Relaxed structures: Ru2Al3

The amount of As in Ru2Al3 was varied, by putting it in place of one Ru atom in cells of 45, 25 and 10 atoms. In each cell the atoms and the lattice relaxed.

Ru2Al3 (I4/mmm), relaxed in LDA (VASP):
{"group": "I4/mmm", "cell": {"a": 3.06, "c": 14.146}, "sites": [["Al", "2a", 0, 0, 0], ["Al", "4e", 0, 0, 0.1938], ["Ru", "4e", 0, 0, 0.3941]]}

Ru2Al3 (I4/mmm), relaxed in MS2 (VASP):
{"group": "I4/mmm", "cell": {"a": 3.072, "c": 14.307}, "sites": [["Al", "2a", 0, 0, 0], ["Al", "4e", 0, 0, 0.1937], ["Ru", "4e", 0, 0, 0.3947]]}

Ru2Al3 (I4/mmm), relaxed in vdW-DF (SIESTA):
{"group": "I4/mmm", "cell": {"a": 3.143, "c": 14.496}, "sites": [["Al", "2a", 0, 0, 0], ["Al", "4e", 0, 0, 0.1942], ["Ru", "4e", 0, 0, 0.3933]]}

As substituting for Ru in Ru2Al3 (I4/mmm), 5.56% As, relaxed in r2SCAN (our DFT code):
{"group": "I4mm", "cell": {"a": 9.277, "c": 14.298}, "sites": [["Al", "2a", 0, 0, 0.1441], ["Al", "2a", 0, 0, 0.336], ["Al", "2a", 0, 0, 0.5242], ["Al", "8c", 0.1605, 0.1605, 0.0238], ["Al", "8c", 0.1776, 0.1776, 0.6353], ["Al", "8c", 0.1801, 0.1801, 0.836], ["Al", "8d", 0, 0.3315, 0.1392], ["Al", "8d", 0, 0.3317, 0.335], ["Al", "8d", 0, 0.3362, 0.5293], ["As", "2a", 0, 0, 0.7286], ["Ru", "2a", 0, 0, 0.9231], ["Ru", "8c", 0.1651, 0.1651, 0.2296], ["Ru", "8c", 0.1658, 0.1658, 0.444], ["Ru", "8d", 0, 0.3315, 0.7264], ["Ru", "8d", 0, 0.3326, 0.9375]]}

As substituting for Ru in Ru2Al3 (I4/mmm), 5.56% As, relaxed in PBEsol (our DFT code):
{"group": "I4mm", "cell": {"a": 9.269, "c": 14.265}, "sites": [["Al", "2a", 0, 0, 0.4776], ["Al", "2a", 0, 0, 0.6694], ["Al", "2a", 0, 0, 0.8577], ["Al", "8c", 0.1607, 0.1607, 0.357], ["Al", "8c", 0.1773, 0.1773, 0.9689], ["Al", "8c", 0.1796, 0.1796, 0.169], ["Al", "8d", 0, 0.3314, 0.4726], ["Al", "8d", 0, 0.332, 0.6682], ["Al", "8d", 0, 0.3362, 0.8625], ["As", "2a", 0, 0, 0.0632], ["Ru", "2a", 0, 0, 0.2561], ["Ru", "8c", 0.165, 0.165, 0.5632], ["Ru", "8c", 0.1658, 0.1658, 0.777], ["Ru", "8d", 0, 0.3316, 0.0599], ["Ru", "8d", 0, 0.3326, 0.2706]]}

As substituting for Ru in Ru2Al3 (I4/mmm), 5.56% As, relaxed in HSE06 (our DFT code):
{"group": "I4mm", "cell": {"a": 9.238, "c": 14.316}, "sites": [["Al", "2a", 0, 0, 0.4796], ["Al", "2a", 0, 0, 0.6696], ["Al", "2a", 0, 0, 0.8565], ["Al", "8c", 0.1598, 0.1598, 0.3562], ["Al", "8c", 0.1787, 0.1787, 0.9684], ["Al", "8c", 0.1816, 0.1816, 0.1699], ["Al", "8d", 0, 0.3313, 0.6685], ["Al", "8d", 0, 0.3316, 0.4735], ["Al", "8d", 0, 0.3365, 0.8618], ["As", "2a", 0, 0, 0.0624], ["Ru", "2a", 0, 0, 0.2541], ["Ru", "8c", 0.1654, 0.1654, 0.563], ["Ru", "8c", 0.1659, 0.1659, 0.7778], ["Ru", "8d", 0, 0.3304, 0.0594], ["Ru", "8d", 0, 0.3323, 0.2707]]}

As substituting for Ru in Ru2Al3 (I4/mmm), 5.56% As, relaxed in HISS (our DFT code):
{"group": "I4mm", "cell": {"a": 9.198, "c": 14.278}, "sites": [["Al", "2a", 0, 0, 0.4798], ["Al", "2a", 0, 0, 0.6695], ["Al", "2a", 0, 0, 0.856], ["Al", "8c", 0.1597, 0.1597, 0.356], ["Al", "8c", 0.1789, 0.1789, 0.9685], ["Al", "8c", 0.1821, 0.1821, 0.1702], ["Al", "8d", 0, 0.3312, 0.6686], ["Al", "8d", 0, 0.3316, 0.4737], ["Al", "8d", 0, 0.3364, 0.8616], ["As", "2a", 0, 0, 0.0622], ["Ru", "2a", 0, 0, 0.2536], ["Ru", "8c", 0.1655, 0.1655, 0.563], ["Ru", "8c", 0.1659, 0.1659, 0.7779], ["Ru", "8d", 0, 0.3304, 0.0594], ["Ru", "8d", 0, 0.3323, 0.2708]]}

As substituting for Ru in Ru2Al3 (I4/mmm), 10% As, relaxed in r2SCAN (our DFT code):
{"group": "I4", "cell": {"a": 6.971, "c": 14.207}, "sites": [["Al", "2a", 0, 0, 0.4059], ["Al", "2a", 0, 0, 0.5994], ["Al", "2a", 0, 0, 0.788], ["Al", "8c", 0.1034, 0.2971, 0.2945], ["Al", "8c", 0.1037, 0.315, 0.9032], ["Al", "8c", 0.106, 0.3186, 0.1032], ["As", "2a", 0, 0, 0.9952], ["Ru", "2a", 0, 0, 0.2], ["Ru", "8c", 0.1028, 0.299, 0.494], ["Ru", "8c", 0.1032, 0.3006, 0.7079]]}

As substituting for Ru in Ru2Al3 (I4/mmm), 10% As, relaxed in PBEsol (our DFT code):
{"group": "I4", "cell": {"a": 6.965, "c": 14.175}, "sites": [["Al", "2a", 0, 0, 0.4064], ["Al", "2a", 0, 0, 0.5995], ["Al", "2a", 0, 0, 0.788], ["Al", "8c", 0.1034, 0.2972, 0.2944], ["Al", "8c", 0.1036, 0.3147, 0.9033], ["Al", "8c", 0.1059, 0.3182, 0.1031], ["As", "2a", 0, 0, 0.9965], ["Ru", "2a", 0, 0, 0.1994], ["Ru", "8c", 0.1033, 0.3007, 0.7076], ["Ru", "8c", 0.1033, 0.299, 0.4942]]}

As substituting for Ru in Ru2Al3 (I4/mmm), 10% As, relaxed in HSE06 (our DFT code):
{"group": "I4", "cell": {"a": 6.948, "c": 14.193}, "sites": [["Al", "2a", 0, 0, 0.4072], ["Al", "2a", 0, 0, 0.5993], ["Al", "2a", 0, 0, 0.787], ["Al", "8c", 0.1033, 0.2963, 0.2939], ["Al", "8c", 0.1042, 0.316, 0.9036], ["Al", "8c", 0.1072, 0.3204, 0.1035], ["As", "2a", 0, 0, 0.9957], ["Ru", "2a", 0, 0, 0.1984], ["Ru", "8c", 0.1028, 0.2993, 0.4939], ["Ru", "8c", 0.1031, 0.3006, 0.7083]]}

As substituting for Ru in Ru2Al3 (I4/mmm), 10% As, relaxed in HISS (our DFT code):
{"group": "I4", "cell": {"a": 6.911, "c": 14.177}, "sites": [["Al", "2a", 0, 0, 0.2073], ["Al", "2a", 0, 0, 0.3996], ["Al", "2a", 0, 0, 0.5867], ["Al", "8c", 0.1034, 0.2962, 0.0936], ["Al", "8c", 0.1048, 0.3166, 0.7034], ["Al", "8c", 0.1077, 0.3211, 0.9039], ["As", "2a", 0, 0, 0.7951], ["Ru", "2a", 0, 0, 0.9984], ["Ru", "8c", 0.1026, 0.2998, 0.2941], ["Ru", "8c", 0.1032, 0.3006, 0.5082]]}

As substituting for Ru in Ru2Al3 (I4/mmm), 25% As, relaxed in r2SCAN (our DFT code):
10
Lattice="-3.1063 3.1063 0 -3.1936 -3.1936 0.1199 1.4588 1.4588 7.1879" pbc="T T T"
Al -3.244 2.943 0.016
Al -3.145 -0.065 0.266
Ru -1.555 1.525 1.487
Ru -4.766 1.42 1.625
Al -3.193 2.993 2.679
Al -3.049 0.031 2.951
Al -1.398 1.682 4.378
Al -4.968 1.218 4.464
Ru -2.93 0.15 5.613
As -3.421 2.765 5.816

As substituting for Ru in Ru2Al3 (I4/mmm), 25% As, relaxed in PBEsol (our DFT code):
10
Lattice="-3.1064 3.1064 0 -3.1892 -3.1892 0.1073 1.4705 1.4705 7.1619" pbc="T T T"
Al -3.242 2.945 0.021
Al -3.124 -0.044 0.242
Ru -1.543 1.537 1.484
Ru -4.763 1.423 1.609
Al -3.193 2.994 2.675
Al -3.042 0.038 2.926
Al -4.954 1.232 4.429
Al -1.395 1.685 4.362
Ru -2.932 0.148 5.599
As -3.416 2.77 5.789

As substituting for Ru in Ru2Al3 (I4/mmm), 25% As, relaxed in LDA (VASP):
10
Lattice="-3.0896 3.0896 0 -3.1744 -3.1744 0.1157 1.4536 1.4536 7.128" pbc="T T T"
Al -3.225 2.928 0.019
Al -3.12 -0.057 0.257
Ru -1.54 1.523 1.476
Ru -4.742 1.411 1.611
Al -3.176 2.977 2.661
Al -3.029 0.035 2.92
Al -1.389 1.675 4.341
Al -4.936 1.217 4.414
Ru -2.917 0.146 5.571
As -3.404 2.749 5.767

As substituting for Ru in Ru2Al3 (I4/mmm), 25% As, relaxed in MS2 (VASP):
10
Lattice="-3.1073 3.1073 0 -3.1833 -3.1833 0.109 1.4662 1.4662 7.179" pbc="T T T"
Al -3.239 2.949 0.022
Al -3.116 -0.035 0.232
Ru -1.541 1.54 1.483
Ru -4.756 1.432 1.59
Al -3.19 2.998 2.684
Al -3.044 0.037 2.929
Al -4.958 1.23 4.448
Al -1.401 1.68 4.377
Ru -2.935 0.146 5.621
As -3.421 2.767 5.825

As substituting for Ru in Ru2Al3 (I4/mmm), 25% As, relaxed in HSE06 (our DFT code):
10
Lattice="-3.0943 3.0943 0 -3.1843 -3.1843 0.1517 1.4192 1.4192 7.2089" pbc="T T T"
Al -3.234 2.928 0.02
Al -3.174 -0.106 0.315
Ru -1.575 1.493 1.486
Ru -4.76 1.403 1.642
Al -3.184 2.978 2.674
Al -3.048 0.02 2.979
Al -1.399 1.669 4.408
Al -4.972 1.19 4.514
Ru -2.916 0.152 5.621
As -3.434 2.728 5.863

As substituting for Ru in Ru2Al3 (I4/mmm), 25% As, relaxed in HISS (our DFT code):
10
Lattice="-3.0805 3.0805 0 -3.1688 -3.1688 0.1569 1.4058 1.4058 7.1867" pbc="T T T"
Al -3.221 2.914 0.02
Al -3.162 -0.108 0.318
Ru -1.57 1.484 1.476
Ru -4.735 1.4 1.621
Al -3.167 2.968 2.658
Al -3.038 0.016 2.971
Al -1.397 1.657 4.4
Al -4.955 1.18 4.513
Ru -2.903 0.151 5.611
As -3.428 2.707 5.869

As substituting for Ru in Ru2Al3 (I4/mmm), 25% As, relaxed in vdW-DF (SIESTA):
10
Lattice="-3.1743 3.1743 0 -3.2721 -3.2721 0.1737 1.4376 1.4376 7.3759" pbc="T T T"
Al -3.31 3.011 0.024
Al -3.288 -0.141 0.362
Ru -1.635 1.512 1.527
Ru -4.907 1.414 1.754
Al -3.283 3.038 2.752
Al -3.127 0.021 3.078
Al -1.439 1.708 4.489
Al -5.106 1.216 4.6
Ru -3.009 0.138 5.739
As -3.509 2.813 5.965
